Relaxed structures: SnSi7Ge8

One point defect at a time was put into SnSi7Ge8: Si vacancy (site 3 of 4); Sn-on-Si antisite (site 3 of 4). The perfect cell has 48 atoms. Its lattice was held, and the atoms relaxed.

A neutral Si vacancy (site 3 of 4) in SnSi7Ge8 (Amm2), 48-atom cell, relaxed in r2SCAN:
{"group": "C2", "cell": {"a": 17.769, "b": 11.214, "c": 11.236, "beta": 108.47}, "sites": [["Ge", "4c", 0.0773, 0.2007, 0.9223], ["Ge", "4c", 0.0785, 0.4692, 0.6591], ["Ge", "4c", 0.0797, 0.7193, 0.923], ["Ge", "4c", 0.0802, 0.9439, 0.158], ["Ge", "4c", 0.0823, 0.4571, 0.1643], ["Ge", "4c", 0.0833, 0.208, 0.4149], ["Ge", "4c", 0.0882, 0.9675, 0.6771], ["Ge", "4c", 0.0895, 0.7025, 0.4109], ["Ge", "4c", 0.2446, 0.7019, 0.2565], ["Ge", "4c", 0.2458, 0.9691, 0.9909], ["Ge", "4c", 0.2487, 0.2073, 0.2486], ["Ge", "4c", 0.2495, 0.9557, 0.4987], ["Si", "2a", 0, 0.3326, 0], ["Si", "2b", 0, 0.3345, 0.5], ["Si", "4c", 0.0013, 0.5878, 0.2444], ["Si", "4c", 0.0028, 0.0782, 0.2446], ["Si", "4c", 0.1631, 0.0795, 0.0845], ["Si", "4c", 0.1635, 0.5864, 0.0837], ["Si", "4c", 0.1662, 0.8336, 0.8354], ["Si", "4c", 0.1662, 0.3334, 0.3319], ["Si", "4c", 0.1663, 0.834, 0.3317], ["Si", "4c", 0.1678, 0.083, 0.5812], ["Si", "4c", 0.1682, 0.5832, 0.5825], ["Sn", "2b", 0, 0.8327, 0.5], ["Sn", "4c", 0.1665, 0.3323, 0.8338]]}

A neutral Si vacancy (site 3 of 4) in SnSi7Ge8 (Amm2), 48-atom cell, relaxed in PBEsol (doubtful: it relaxed to a cell whose proportions differ from the given one's by over 8%):
{"group": "C2", "cell": {"a": 17.752, "b": 11.194, "c": 11.225, "beta": 108.47}, "sites": [["Ge", "4c", 0.076, 0.729, 0.9287], ["Ge", "4c", 0.0764, 0.9362, 0.1489], ["Ge", "4c", 0.0775, 0.2, 0.9225], ["Ge", "4c", 0.0781, 0.4702, 0.6597], ["Ge", "4c", 0.0823, 0.4582, 0.1644], ["Ge", "4c", 0.083, 0.2069, 0.4137], ["Ge", "4c", 0.0887, 0.9669, 0.6783], ["Ge", "4c", 0.0893, 0.7021, 0.41], ["Ge", "4c", 0.2442, 0.7013, 0.2567], ["Ge", "4c", 0.2461, 0.9702, 0.9903], ["Ge", "4c", 0.2485, 0.2068, 0.2481], ["Ge", "4c", 0.2491, 0.9552, 0.4979], ["Si", "2a", 0, 0.333, 0], ["Si", "2b", 0, 0.3339, 0.5], ["Si", "4c", 0.0002, 0.5903, 0.2414], ["Si", "4c", 0.0031, 0.0756, 0.2426], ["Si", "4c", 0.1622, 0.5887, 0.0814], ["Si", "4c", 0.1626, 0.0776, 0.0855], ["Si", "4c", 0.1653, 0.8349, 0.3297], ["Si", "4c", 0.1663, 0.3333, 0.3319], ["Si", "4c", 0.1665, 0.8322, 0.8369], ["Si", "4c", 0.1676, 0.0826, 0.581], ["Si", "4c", 0.1682, 0.5831, 0.5823], ["Sn", "2b", 0, 0.8326, 0.5], ["Sn", "4c", 0.1667, 0.3323, 0.8338]]}

A neutral Sn-on-Si antisite (site 3 of 4) in SnSi7Ge8 (Amm2), 48-atom cell, relaxed in r2SCAN:
{"group": "C2", "cell": {"a": 17.769, "b": 11.214, "c": 11.236, "beta": 108.47}, "sites": [["Ge", "4c", 0.0775, 0.2014, 0.9225], ["Ge", "4c", 0.0787, 0.4661, 0.6559], ["Ge", "4c", 0.0822, 0.4555, 0.1643], ["Ge", "4c", 0.0832, 0.2102, 0.4182], ["Ge", "4c", 0.0874, 0.9677, 0.6758], ["Ge", "4c", 0.0887, 0.7022, 0.4106], ["Ge", "4c", 0.0887, 0.6995, 0.9109], ["Ge", "4c", 0.0901, 0.9642, 0.1802], ["Ge", "4c", 0.2438, 0.9649, 0.99], ["Ge", "4c", 0.2444, 0.702, 0.255], ["Ge", "4c", 0.2494, 0.4559, 0.4986], ["Ge", "4c", 0.25, 0.7107, 0.7481], ["Si", "2a", 0, 0.3325, 0], ["Si", "2b", 0, 0.3344, 0.5], ["Si", "4c", 0.0014, 0.5807, 0.2506], ["Si", "4c", 0.002, 0.0859, 0.251], ["Si", "4c", 0.1653, 0.3335, 0.3325], ["Si", "4c", 0.1667, 0.8339, 0.8306], ["Si", "4c", 0.1668, 0.0857, 0.0862], ["Si", "4c", 0.167, 0.5804, 0.0852], ["Si", "4c", 0.168, 0.5836, 0.5811], ["Si", "4c", 0.1683, 0.0835, 0.5825], ["Si", "4c", 0.1688, 0.8329, 0.3373], ["Sn", "2a", 0, 0.8334, 0], ["Sn", "2b", 0, 0.8332, 0.5], ["Sn", "4c", 0.1664, 0.3329, 0.8335]]}

A neutral Sn-on-Si antisite (site 3 of 4) in SnSi7Ge8 (Amm2), 48-atom cell, relaxed in PBEsol (doubtful: it relaxed to a cell whose proportions differ from the given one's by over 8%):
{"group": "C2", "cell": {"a": 17.752, "b": 11.194, "c": 11.225, "beta": 108.47}, "sites": [["Ge", "4c", 0.0774, 0.2011, 0.9226], ["Ge", "4c", 0.0786, 0.4664, 0.6557], ["Ge", "4c", 0.0822, 0.4556, 0.1642], ["Ge", "4c", 0.0832, 0.2103, 0.4183], ["Ge", "4c", 0.0874, 0.968, 0.6758], ["Ge", "4c", 0.0888, 0.6993, 0.9108], ["Ge", "4c", 0.0888, 0.702, 0.4105], ["Ge", "4c", 0.0903, 0.9643, 0.1805], ["Ge", "4c", 0.2437, 0.9649, 0.9898], ["Ge", "4c", 0.2444, 0.7019, 0.2551], ["Ge", "4c", 0.2493, 0.456, 0.4985], ["Ge", "4c", 0.25, 0.7108, 0.748], ["Si", "2a", 0, 0.3326, 0], ["Si", "2b", 0, 0.3342, 0.5], ["Si", "4c", 0.0015, 0.5806, 0.2505], ["Si", "4c", 0.0021, 0.0859, 0.2512], ["Si", "4c", 0.1652, 0.3335, 0.3324], ["Si", "4c", 0.1666, 0.8338, 0.8304], ["Si", "4c", 0.1669, 0.0858, 0.0863], ["Si", "4c", 0.167, 0.5803, 0.0852], ["Si", "4c", 0.1682, 0.5836, 0.5812], ["Si", "4c", 0.1682, 0.0835, 0.5823], ["Si", "4c", 0.1689, 0.8329, 0.3374], ["Sn", "2a", 0, 0.8336, 0], ["Sn", "2b", 0, 0.833, 0.5], ["Sn", "4c", 0.1663, 0.3328, 0.8335]]}
